Relaxed structures: Sc2ZnGa

In Sc2ZnGa, one Ga atom in 8 was replaced by Li, In or Sn. All runs used one cell of 32 atoms, in which the atoms and the lattice relaxed.

Sc2ZnGa (P4/mmm), relaxed in HSE06:
{"group": "P4/mmm", "cell": {"a": 4.723, "c": 3.355}, "sites": [["Ga", "1c", 0.5, 0.5, 0], ["Sc", "2e", 0, 0.5, 0.5], ["Zn", "1a", 0, 0, 0]]}

Sc2ZnGa (P4/mmm), relaxed in HSE12s:
{"group": "P4/mmm", "cell": {"a": 4.733, "c": 3.367}, "sites": [["Ga", "1c", 0.5, 0.5, 0], ["Sc", "2e", 0, 0.5, 0.5], ["Zn", "1a", 0, 0, 0]]}

Li substituting for Ga in Sc2ZnGa (P4/mmm), 1 in 8, relaxed in r2SCAN:
{"group": "I4/mmm", "cell": {"a": 9.439, "c": 13.364}, "sites": [["Ga", "2a", 0, 0, 0], ["Ga", "4c", 0, 0.5, 0], ["Ga", "4d", 0, 0.5, 0.25], ["Ga", "4e", 0, 0, 0.2581], ["Li", "2b", 0, 0, 0.5], ["Sc", "16n", 0, 0.2482, 0.1246], ["Sc", "16n", 0, 0.252, 0.3744], ["Zn", "8f", 0.25, 0.25, 0.25], ["Zn", "8h", 0.243, 0.243, 0.5]]}

Li substituting for Ga in Sc2ZnGa (P4/mmm), 1 in 8, relaxed in PBEsol:
{"group": "I4/mmm", "cell": {"a": 9.358, "c": 13.231}, "sites": [["Ga", "2b", 0, 0, 0.5], ["Ga", "4c", 0, 0.5, 0], ["Ga", "4d", 0, 0.5, 0.25], ["Ga", "4e", 0, 0, 0.243], ["Li", "2a", 0, 0, 0], ["Sc", "16n", 0, 0.2485, 0.3754], ["Sc", "16n", 0, 0.2518, 0.1256], ["Zn", "8f", 0.25, 0.25, 0.25], ["Zn", "8h", 0.2439, 0.2439, 0]]}

Li substituting for Ga in Sc2ZnGa (P4/mmm), 1 in 8, relaxed in HSE06:
{"group": "I4/mmm", "cell": {"a": 9.475, "c": 13.425}, "sites": [["Ga", "2a", 0, 0, 0], ["Ga", "4c", 0, 0.5, 0], ["Ga", "4d", 0, 0.5, 0.25], ["Ga", "4e", 0, 0, 0.2578], ["Li", "2b", 0, 0, 0.5], ["Sc", "16n", 0, 0.2484, 0.1248], ["Sc", "16n", 0, 0.251, 0.3751], ["Zn", "8f", 0.25, 0.25, 0.25], ["Zn", "8h", 0.2435, 0.2435, 0.5]]}

In substituting for Ga in Sc2ZnGa (P4/mmm), 1 in 8, relaxed in r2SCAN:
{"group": "I4/mmm", "cell": {"a": 9.447, "c": 13.433}, "sites": [["Ga", "2a", 0, 0, 0], ["Ga", "4c", 0, 0.5, 0], ["Ga", "4d", 0, 0.5, 0.25], ["Ga", "4e", 0, 0, 0.2522], ["In", "2b", 0, 0, 0.5], ["Sc", "16n", 0, 0.2483, 0.124], ["Sc", "16n", 0, 0.2565, 0.3715], ["Zn", "8f", 0.25, 0.25, 0.25], ["Zn", "8h", 0.2471, 0.2471, 0.5]]}

In substituting for Ga in Sc2ZnGa (P4/mmm), 1 in 8, relaxed in PBEsol:
{"group": "I4/mmm", "cell": {"a": 9.363, "c": 13.308}, "sites": [["Ga", "2a", 0, 0, 0], ["Ga", "4c", 0, 0.5, 0], ["Ga", "4d", 0, 0.5, 0.25], ["Ga", "4e", 0, 0, 0.2519], ["In", "2b", 0, 0, 0.5], ["Sc", "16n", 0, 0.2485, 0.124], ["Sc", "16n", 0, 0.2566, 0.3714], ["Zn", "8f", 0.25, 0.25, 0.25], ["Zn", "8h", 0.2473, 0.2473, 0.5]]}

In substituting for Ga in Sc2ZnGa (P4/mmm), 1 in 8, relaxed in HSE06:
{"group": "I4/mmm", "cell": {"a": 9.483, "c": 13.486}, "sites": [["Ga", "2b", 0, 0, 0.5], ["Ga", "4c", 0, 0.5, 0], ["Ga", "4d", 0, 0.5, 0.25], ["Ga", "4e", 0, 0, 0.2483], ["In", "2a", 0, 0, 0], ["Sc", "16n", 0, 0.2486, 0.3759], ["Sc", "16n", 0, 0.2563, 0.1284], ["Zn", "8f", 0.25, 0.25, 0.25], ["Zn", "8h", 0.2475, 0.2475, 0]]}

Sn substituting for Ga in Sc2ZnGa (P4/mmm), 1 in 8, relaxed in r2SCAN:
{"group": "I4/mmm", "cell": {"a": 9.446, "c": 13.44}, "sites": [["Ga", "2a", 0, 0, 0], ["Ga", "4c", 0, 0.5, 0], ["Ga", "4d", 0, 0.5, 0.25], ["Ga", "4e", 0, 0, 0.2483], ["Sc", "16n", 0, 0.2491, 0.1241], ["Sc", "16n", 0, 0.256, 0.3715], ["Sn", "2b", 0, 0, 0.5], ["Zn", "8f", 0.25, 0.25, 0.25], ["Zn", "8h", 0.2494, 0.2494, 0]]}

Sn substituting for Ga in Sc2ZnGa (P4/mmm), 1 in 8, relaxed in PBEsol:
{"group": "I4/mmm", "cell": {"a": 9.362, "c": 13.313}, "sites": [["Ga", "2b", 0, 0, 0.5], ["Ga", "4c", 0, 0.5, 0], ["Ga", "4d", 0, 0.5, 0.25], ["Ga", "4e", 0, 0, 0.2514], ["Sc", "16n", 0, 0.2491, 0.3758], ["Sc", "16n", 0, 0.2561, 0.1285], ["Sn", "2a", 0, 0, 0], ["Zn", "8f", 0.25, 0.25, 0.25], ["Zn", "8h", 0.2495, 0.2495, 0.5]]}

Sn substituting for Ga in Sc2ZnGa (P4/mmm), 1 in 8, relaxed in HSE06:
{"group": "I4/mmm", "cell": {"a": 9.476, "c": 13.49}, "sites": [["Ga", "2b", 0, 0, 0.5], ["Ga", "4c", 0, 0.5, 0], ["Ga", "4d", 0, 0.5, 0.25], ["Ga", "4e", 0, 0, 0.2524], ["Sc", "16n", 0, 0.2493, 0.3759], ["Sc", "16n", 0, 0.2557, 0.1284], ["Sn", "2a", 0, 0, 0], ["Zn", "8f", 0.25, 0.25, 0.25], ["Zn", "8h", 0.2491, 0.2491, 0.5]]}

Sn substituting for Ga in Sc2ZnGa (P4/mmm), 1 in 8, relaxed in HSE12s:
{"group": "I4/mmm", "cell": {"a": 9.499, "c": 13.527}, "sites": [["Ga", "2a", 0, 0, 0], ["Ga", "4c", 0, 0.5, 0], ["Ga", "4d", 0, 0.5, 0.25], ["Ga", "4e", 0, 0, 0.2476], ["Sc", "16n", 0, 0.2494, 0.1242], ["Sc", "16n", 0, 0.2554, 0.3717], ["Sn", "2b", 0, 0, 0.5], ["Zn", "8f", 0.25, 0.25, 0.25], ["Zn", "8h", 0.2492, 0.2492, 0]]}
